Computed properties of Sn2GeSiO8 (P2)

The starting structure is that of GeO2 (Pbcn), with 1/2 of the Ge replaced by Sn and 1/4 of the Ge replaced by Si in one ordered arrangement.

How was it computed?
r2SCAN: meta-GGA DFT (our DFT code), gave the structure
HSE06@PBE: hybrid DFT (GPAW), at the r2SCAN geometry
PBEsol: plane-wave DFT (our DFT code), relaxed for itself
SevenNet-0: machine-learned potential, relaxed for itself

Computing times, on virtual CPUs of a shared Intel Xeon (Granite Rapids) server
Method | k-points | One run
r2SCAN (our DFT code) | 6×5×6 | 2.5 min on 1 CPU
r2SCAN (VASP) | 6×5×6 | not given
PBEsol (our DFT code) | 6×5×6 | 2.4 min on 1 CPU
r2SCAN+rVV10 (our DFT code) | 6×5×6 | 1.7 min on 1 CPU
HSE06@PBE (GPAW) | 3×3×3 | not given
SevenNet-0 | n/a | under 1 s on 1 CPU
One run is the wall time to compute the 12-atom cell from scratch, at fixed geometry with those k-points, plus any analysis of its bands, orbitals and charges, which differs between methods.

What does the calculation predict?
Property | r2SCAN | HSE06@PBE | PBEsol | SevenNet-0
Band gap (eV) | 2.90 | 4.02 | 2.04 | n/a
Formation energy (eV/atom) | −2.050 | n/a | −1.951 | −1.864
Volume per atom (Å³) | 10.02 | n/a | 10.10 | 10.40
Bulk modulus (GPa) | n/a | n/a | n/a | 205
Harmonic-mean electron mass (m_e) | 0.262 | n/a | 0.233 | n/a

In r2SCAN the gap is nearly direct; the valence edge is mainly O p; the conduction edge is mainly Sn s and O s.

What is known of its stability?
At 0 K, SevenNet-0 finds no imaginary vibration in a supercell of 48 atoms.

Where are the atoms?
The crystal is monoclinic, P2 (No. 3), with a = 4.506 Å, b = 5.445 Å, c = 4.908 Å, β = 93.0°. Its sites are O 2e (0.746, 0.870, 0.147), 2e (0.288, 0.604, 0.300), 2e (0.241, 0.120, 0.351), 2e (0.715, 0.407, 0.181); Si 1c (1/2, 0.651, 0); Ge 1d (1/2, 0.351, 1/2); Sn 1a (0, 0.174, 0), 1b (0, 0.818, 1/2). Si has 6 O at 1.76 to 1.84 Å; Sn has 6 O at 2.01 to 2.16 Å; Ge has 6 O at 1.84 to 1.92 Å.